Relaxed structures: Ga2Al2N3P

One point defect at a time was put into Ga2Al2N3P: Ga-on-Al antisite (next to 1 N); N-on-P antisite; Ga vacancy (4-fold site). The perfect cell has 32 atoms. Its lattice was held, and the atoms relaxed.

Ga2Al2N3P (P3m1), relaxed in PBEsol (VASP):
{"group": "P3m1", "cell": {"a": 3.296, "c": 10.996}, "sites": [["Al", "1b", "1/3", "2/3", 0.2099], ["Al", "1c", "2/3", "1/3", 0.9883], ["Ga", "1b", "1/3", "2/3", 0.7609], ["Ga", "1c", "2/3", "1/3", 0.5287], ["N", "1b", "1/3", "2/3", 0.0379], ["N", "1b", "1/3", "2/3", 0.5828], ["N", "1c", "2/3", "1/3", 0.8164], ["P", "1c", "2/3", "1/3", 0.315]]}

A neutral Ga-on-Al antisite (next to 1 N) in Ga2Al2N3P (P3m1), 32-atom cell, relaxed in PBEsol (VASP):
{"group": "P3m1", "cell": {"a": 6.593, "c": 10.996}, "sites": [["Al", "1b", "1/3", "2/3", 0.0121], ["Al", "3d", 0.0014, 0.5007, 0.7911], ["Al", "3d", 0.3323, 0.1661, 0.0117], ["Ga", "1a", 0, 0, 0.239], ["Ga", "1a", 0, 0, 0.7839], ["Ga", "1b", "1/3", "2/3", 0.4713], ["Ga", "3d", 0.3331, 0.1666, 0.471], ["Ga", "3d", 0.5, 0.0001, 0.2391], ["N", "1a", 0, 0, 0.4173], ["N", "1a", 0, 0, 0.9638], ["N", "1b", "1/3", "2/3", 0.1839], ["N", "3d", 0.0001, 0.5, 0.4172], ["N", "3d", 0.0001, 0.5, 0.9625], ["N", "3d", 0.3334, 0.1667, 0.1838], ["P", "1b", "1/3", "2/3", 0.6854], ["P", "3d", 0.3391, 0.1696, 0.6847]]}

A neutral N-on-P antisite in Ga2Al2N3P (P3m1), 32-atom cell, relaxed in PBEsol (VASP):
{"group": "P3m1", "cell": {"a": 6.593, "c": 10.996}, "sites": [["Al", "1a", 0, 0, 0.0107], ["Al", "1c", "2/3", "1/3", 0.7883], ["Al", "3d", 0.0031, 0.5016, 0.0071], ["Al", "3d", 0.1501, 0.3003, 0.7792], ["Ga", "1a", 0, 0, 0.4884], ["Ga", "1c", "2/3", "1/3", 0.2362], ["Ga", "3d", 0.1657, 0.3313, 0.2414], ["Ga", "3d", 0.5016, 0.0032, 0.4739], ["N", "1a", 0, 0, 0.1838], ["N", "1a", 0, 0, 0.715], ["N", "1c", "2/3", "1/3", 0.4148], ["N", "1c", "2/3", "1/3", 0.9604], ["N", "3d", 0.0026, 0.5013, 0.1823], ["N", "3d", 0.1646, 0.3292, 0.4229], ["N", "3d", 0.1648, 0.3296, 0.9552], ["P", "3d", 0.0034, 0.5017, 0.6855]]}

A neutral Ga vacancy (4-fold site) in Ga2Al2N3P (P3m1), 32-atom cell, relaxed in PBEsol (VASP):
{"group": "P3m1", "cell": {"a": 6.593, "c": 10.996}, "sites": [["Al", "1a", 0, 0, 0.7971], ["Al", "1b", "1/3", "2/3", 0.0161], ["Al", "3d", 0.3311, 0.1656, 0.0217], ["Al", "3d", 0.5021, 0.0043, 0.797], ["Ga", "1b", "1/3", "2/3", 0.4637], ["Ga", "3d", 0.325, 0.1625, 0.4496], ["Ga", "3d", 0.5006, 0.0013, 0.2366], ["N", "1a", 0, 0, 0.4311], ["N", "1a", 0, 0, 0.9656], ["N", "1b", "1/3", "2/3", 0.186], ["N", "3d", 0.0022, 0.5011, 0.4172], ["N", "3d", 0.0028, 0.5014, 0.9646], ["N", "3d", 0.3582, 0.1791, 0.1867], ["P", "1b", "1/3", "2/3", 0.6831], ["P", "3d", 0.3334, 0.1667, 0.6794]]}
